Relaxed structures: Pt3In

The amount of Y in Pt3In was varied, by putting it in place of one In atom in cells of 32 and 16 atoms. In each cell the atoms and the lattice relaxed.

Y substituting for In in Pt3In (Pm-3m), 12.5% Y, relaxed in r2SCAN (VASP):
{"group": "Pm-3m", "cell": {"a": 8.06}, "sites": [["In", "1b", 0.5, 0.5, 0.5], ["In", "3c", 0, 0.5, 0.5], ["In", "3d", 0, 0, 0.5], ["Pt", "12i", 0, 0.2525, 0.2525], ["Pt", "12j", 0.2507, 0.2507, 0.5], ["Y", "1a", 0, 0, 0]]}

Y substituting for In in Pt3In (Pm-3m), 12.5% Y, relaxed in PBEsol (VASP):
{"group": "Pm-3m", "cell": {"a": 8.004}, "sites": [["In", "1b", 0.5, 0.5, 0.5], ["In", "3c", 0, 0.5, 0.5], ["In", "3d", 0, 0, 0.5], ["Pt", "12i", 0, 0.2521, 0.2521], ["Pt", "12j", 0.2507, 0.2507, 0.5], ["Y", "1a", 0, 0, 0]]}

Y substituting for In in Pt3In (Pm-3m), 25% Y, relaxed in r2SCAN (VASP):
{"group": "Im-3m", "cell": {"a": 8.081}, "sites": [["In", "6b", 0, 0, 0.5], ["Pt", "24h", 0, 0.252, 0.252], ["Y", "2a", 0, 0, 0]]}

Y substituting for In in Pt3In (Pm-3m), 25% Y, relaxed in PBEsol (VASP):
{"group": "Im-3m", "cell": {"a": 8.023}, "sites": [["In", "6b", 0, 0, 0.5], ["Pt", "24h", 0, 0.2516, 0.2516], ["Y", "2a", 0, 0, 0]]}
